Relaxed structures: Au4Hf2ZrSn4

In Au4Hf2ZrSn4, one Sn atom in 12 (site 1 of 2) was replaced by Zn, In or Bi. All runs used one cell of 33 atoms, in which the atoms and the lattice relaxed.

Au4Hf2ZrSn4 (Fmm2), relaxed in r2SCAN:
{"group": "Fmm2", "cell": {"a": 9.112, "b": 9.113, "c": 12.765}, "sites": [["Au", "8c", 0, 0.2398, 0.8711], ["Au", "8d", 0.2397, 0, 0.1289], ["Hf", "8b", 0.25, 0.25, 0.25], ["Sn", "4a", 0, 0, 0.2652], ["Sn", "4a", 0, 0, 0.7348], ["Sn", "8b", 0.25, 0.25, 0], ["Zr", "4a", 0, 0, 0]]}

Au4Hf2ZrSn4 (Fmm2), relaxed in PBEsol:
{"group": "Fmm2", "cell": {"a": 9.052, "b": 9.054, "c": 12.701}, "sites": [["Au", "8c", 0, 0.2398, 0.8713], ["Au", "8d", 0.2398, 0, 0.1287], ["Hf", "8b", 0.25, 0.25, 0.25], ["Sn", "4a", 0, 0, 0.2649], ["Sn", "4a", 0, 0, 0.7351], ["Sn", "8b", 0.25, 0.25, 0], ["Zr", "4a", 0, 0, 0]]}

Au4Hf2ZrSn4 (Fmm2), relaxed in r2SCAN+D3(BJ):
{"group": "Fmm2", "cell": {"a": 9.07, "b": 9.071, "c": 12.702}, "sites": [["Au", "8c", 0, 0.2403, 0.8714], ["Au", "8d", 0.2403, 0, 0.1286], ["Hf", "8b", 0.25, 0.25, 0.25], ["Sn", "4a", 0, 0, 0.2651], ["Sn", "4a", 0, 0, 0.735], ["Sn", "8b", 0.25, 0.25, 0], ["Zr", "4a", 0, 0, 0]]}

Zn substituting for Sn (site 1 of 2) in Au4Hf2ZrSn4 (Fmm2), 1 in 12, relaxed in r2SCAN:
33
Lattice="3.2204 3.2015 6.4048 -3.2204 -3.2015 6.4048 12.8775 -6.399 0" pbc="T T T"
Au 1.552 -1.486 1.63
Au 11.331 -4.879 1.662
Sn 3.228 -3.163 2.972
Sn 9.658 -3.199 3.009
Hf 9.669 -6.43 3.21
Hf 6.449 -3.189 3.21
Hf 3.22 0.001 3.181
Sn -0.01 -0.024 3.426
Au 8.127 -4.741 4.754
Au 14.541 -4.736 4.756
Au -1.68 -1.74 4.755
Au 4.776 -1.661 4.756
Sn 3.206 -6.373 6.406
Sn 9.671 -6.427 6.406
Zn -0.001 -3.201 6.403
Zr 3.226 -3.183 6.406
Sn 6.447 -3.198 6.41
Zr 9.658 -3.199 6.405
Sn 12.87 -3.199 6.41
Sn 3.22 0.001 6.406
Zr 3.213 3.184 6.406
Au 1.667 -1.714 8.035
Au 4.766 -4.72 8.067
Au 11.19 -4.736 8.059
Au 8.127 -1.662 8.059
Sn -0.009 -0.037 9.377
Hf 9.648 -6.411 9.615
Hf 6.428 -3.169 9.615
Hf 3.22 0.001 9.598
Sn 3.229 -3.176 9.83
Sn 9.658 -3.199 9.805
Au 7.969 -4.858 11.159
Au 4.899 -1.46 11.16

Zn substituting for Sn (site 1 of 2) in Au4Hf2ZrSn4 (Fmm2), 1 in 12, relaxed in PBEsol:
33
Lattice="3.1982 3.1822 6.3747 -3.1982 -3.1822 6.3747 12.7882 -6.3598 0" pbc="T T T"
Au 11.252 -4.845 1.649
Au 1.541 -1.475 1.621
Sn 9.592 -3.179 3.004
Sn 3.2 -3.149 2.966
Hf 9.605 -6.391 3.196
Hf 6.403 -3.174 3.193
Hf 3.197 0.001 3.167
Sn -0.008 -0.02 3.405
Au 8.068 -4.717 4.738
Au 14.444 -4.702 4.732
Au -1.66 -1.725 4.743
Au 4.739 -1.657 4.732
Sn 9.606 -6.386 6.376
Sn 3.181 -6.336 6.376
Zn -0.001 -3.181 6.375
Zr 3.202 -3.167 6.375
Sn 6.401 -3.182 6.378
Zr 9.592 -3.179 6.374
Sn 12.782 -3.176 6.378
Sn 3.197 0.001 6.374
Zr 3.193 3.168 6.375
Au 4.733 -4.696 8.024
Au 11.119 -4.708 8.015
Au 1.655 -1.706 7.996
Au 8.064 -1.65 8.015
Sn -0.003 -0.032 9.341
Hf 9.582 -6.366 9.568
Hf 6.38 -3.15 9.571
Hf 3.197 0.001 9.552
Sn 9.592 -3.179 9.748
Sn 3.205 -3.161 9.779
Au 7.917 -4.823 11.112
Au 4.856 -1.456 11.118

In substituting for Sn (site 1 of 2) in Au4Hf2ZrSn4 (Fmm2), 1 in 12, relaxed in r2SCAN:
33
Lattice="3.2205 3.201 6.4375 -3.2205 -3.201 6.4375 12.8906 -6.4106 0" pbc="T T T"
Au 11.337 -4.884 1.662
Au 1.521 -1.508 1.683
Sn 3.236 -3.183 3.001
Sn 9.667 -3.207 3.023
Hf 9.655 -6.418 3.207
Hf 6.448 -3.19 3.217
Hf 3.222 -0.001 3.226
Sn 12.867 -6.418 3.44
Au 11.172 -8.108 4.764
Au 8.124 -4.737 4.77
Au 14.558 -4.745 4.783
Au 4.777 -1.669 4.783
Sn 3.235 -6.394 6.43
Sn 9.658 -6.421 6.43
In 0.001 -3.202 6.435
Zr 3.239 -3.197 6.442
Sn 6.455 -3.202 6.437
Zr 9.667 -3.207 6.427
Sn 12.88 -3.211 6.437
Zr 16.095 -3.216 6.442
Sn 3.222 -0.001 6.449
Au 4.777 -4.73 8.1
Au 11.194 -4.746 8.089
Au 1.703 -1.696 8.121
Au 8.14 -1.667 8.089
Sn -0.013 -0.021 9.438
Hf 6.459 -3.196 9.645
Hf 9.666 -6.424 9.655
Hf 3.222 -0.001 9.683
Sn 9.667 -3.207 9.845
Sn 3.247 -3.197 9.877
Au 7.99 -4.878 11.208
Au 4.942 -1.507 11.201

In substituting for Sn (site 1 of 2) in Au4Hf2ZrSn4 (Fmm2), 1 in 12, relaxed in PBEsol:
33
Lattice="3.199 3.1804 6.4077 -3.199 -3.1804 6.4077 12.8037 -6.3685 0" pbc="T T T"
Au 11.26 -4.851 1.649
Au 1.51 -1.5 1.672
Sn 3.213 -3.162 2.994
Sn 9.602 -3.186 3.014
Hf 9.59 -6.375 3.193
Hf 6.405 -3.17 3.201
Hf 3.2 -0.001 3.209
Sn 12.78 -6.375 3.418
Au 11.098 -8.051 4.747
Au 8.067 -4.707 4.754
Au 14.459 -4.714 4.764
Au 4.745 -1.657 4.764
Sn 3.214 -6.353 6.401
Sn 9.592 -6.379 6.401
In 0.001 -3.182 6.407
Zr 3.216 -3.176 6.412
Sn 6.41 -3.181 6.407
Zr 9.602 -3.186 6.398
Sn 12.794 -3.19 6.407
Zr 15.988 -3.195 6.412
Sn 3.2 -0.001 6.418
Au 11.122 -4.717 8.047
Au 8.082 -1.654 8.047
Au 4.746 -4.701 8.057
Au 1.691 -1.683 8.08
Sn -0.012 -0.021 9.401
Hf 9.601 -6.381 9.609
Hf 6.415 -3.176 9.601
Hf 3.2 -0.001 9.639
Sn 3.225 -3.177 9.826
Sn 9.602 -3.186 9.792
Au 7.938 -4.844 11.161
Au 4.907 -1.5 11.154

Bi substituting for Sn (site 1 of 2) in Au4Hf2ZrSn4 (Fmm2), 1 in 12, relaxed in r2SCAN:
33
Lattice="3.2258 3.2233 6.4077 -3.2258 -3.2233 6.4077 12.9121 -6.4557 0" pbc="T T T"
Au 11.354 -4.901 1.646
Au 1.513 -1.566 1.685
Sn 3.244 -3.218 3.011
Sn 9.683 -3.229 3.011
Hf 9.666 -6.441 3.191
Hf 6.461 -3.231 3.204
Hf 3.227 -0.002 3.247
Sn 12.902 -6.432 3.404
Au 11.189 -8.095 4.719
Au 8.136 -4.77 4.754
Au 14.582 -4.775 4.765
Au 4.785 -1.683 4.765
Sn 9.664 -6.443 6.407
Bi 0.002 -3.225 6.397
Zr 3.261 -3.236 6.408
Sn 6.468 -3.231 6.405
Zr 9.683 -3.229 6.41
Sn 12.899 -3.228 6.405
Zr 16.106 -3.222 6.408
Sn 3.227 -0.001 6.399
Sn 9.702 -0.016 6.407
Au 4.787 -4.781 8.053
Au 11.225 -4.781 8.057
Au 1.716 -1.66 8.092
Au 8.141 -1.678 8.057
Sn 12.897 -6.464 9.419
Hf 9.68 -6.451 9.611
Hf 6.475 -3.241 9.599
Hf 3.227 -0.002 9.6
Sn 3.239 -3.25 9.812
Sn 9.683 -3.229 9.815
Au 4.952 -1.587 11.127
Au 8.004 -4.912 11.162

Bi substituting for Sn (site 1 of 2) in Au4Hf2ZrSn4 (Fmm2), 1 in 12, relaxed in PBEsol:
33
Lattice="3.2069 3.2031 6.3731 -3.2069 -3.2031 6.3731 12.836 -6.4148 0" pbc="T T T"
Au 11.285 -4.871 1.633
Au 1.508 -1.557 1.669
Sn 3.226 -3.197 3
Sn 9.626 -3.209 3.001
Hf 9.609 -6.403 3.174
Hf 6.423 -3.209 3.186
Hf 3.208 -0.001 3.228
Sn 12.825 -6.393 3.382
Au 11.125 -8.046 4.701
Au 8.086 -4.743 4.733
Au 14.493 -4.748 4.745
Au 4.759 -1.67 4.745
Sn 3.232 -6.42 6.373
Sn 9.607 -6.404 6.373
Bi 0.001 -3.205 6.363
Zr 3.241 -3.214 6.374
Sn 6.43 -3.21 6.371
Zr 9.626 -3.209 6.375
Sn 12.822 -3.208 6.371
Zr 16.012 -3.204 6.374
Sn 3.208 -0.001 6.365
Au 4.76 -4.75 8.006
Au 11.161 -4.754 8.007
Au 8.092 -1.664 8.007
Au 1.702 -1.649 8.043
Sn 12.82 -6.423 9.373
Hf 6.437 -3.218 9.547
Hf 3.208 -0.001 9.549
Hf 9.622 -6.412 9.56
Sn 3.22 -3.228 9.755
Sn 9.626 -3.209 9.754
Au 7.96 -4.878 11.106
Au 4.921 -1.575 11.074

Bi substituting for Sn (site 1 of 2) in Au4Hf2ZrSn4 (Fmm2), 1 in 12, relaxed in r2SCAN+D3(BJ):
33
Lattice="3.212 3.2095 6.3743 -3.212 -3.2095 6.3743 12.8566 -6.4275 0" pbc="T T T"
Sn 6.449 -3.224 -0.001
Au 11.302 -4.878 1.633
Au 1.511 -1.565 1.671
Sn 3.231 -3.204 2.998
Sn 9.642 -3.215 2.999
Hf 9.624 -6.414 3.174
Hf 6.434 -3.216 3.187
Hf 3.213 -0.001 3.228
Sn 12.847 -6.405 3.385
Au 11.144 -8.056 4.7
Au 8.097 -4.754 4.734
Au 14.516 -4.759 4.745
Au 4.768 -1.672 4.745
Sn 9.622 -6.416 6.374
Bi 0.001 -3.211 6.364
Zr 3.245 -3.221 6.375
Sn 6.44 -3.216 6.372
Zr 9.642 -3.215 6.376
Sn 12.844 -3.215 6.372
Zr 16.038 -3.209 6.375
Sn 3.213 -0.001 6.365
Au 4.77 -4.762 8.007
Au 11.181 -4.765 8.01
Au 8.102 -1.665 8.01
Au 1.704 -1.648 8.045
Sn 12.841 -6.435 9.373
Hf 6.447 -3.226 9.548
Hf 9.638 -6.424 9.561
Hf 3.213 -0.001 9.551
Sn 3.225 -3.235 9.759
Sn 9.642 -3.215 9.761
Au 7.974 -4.886 11.108
Au 4.928 -1.583 11.074
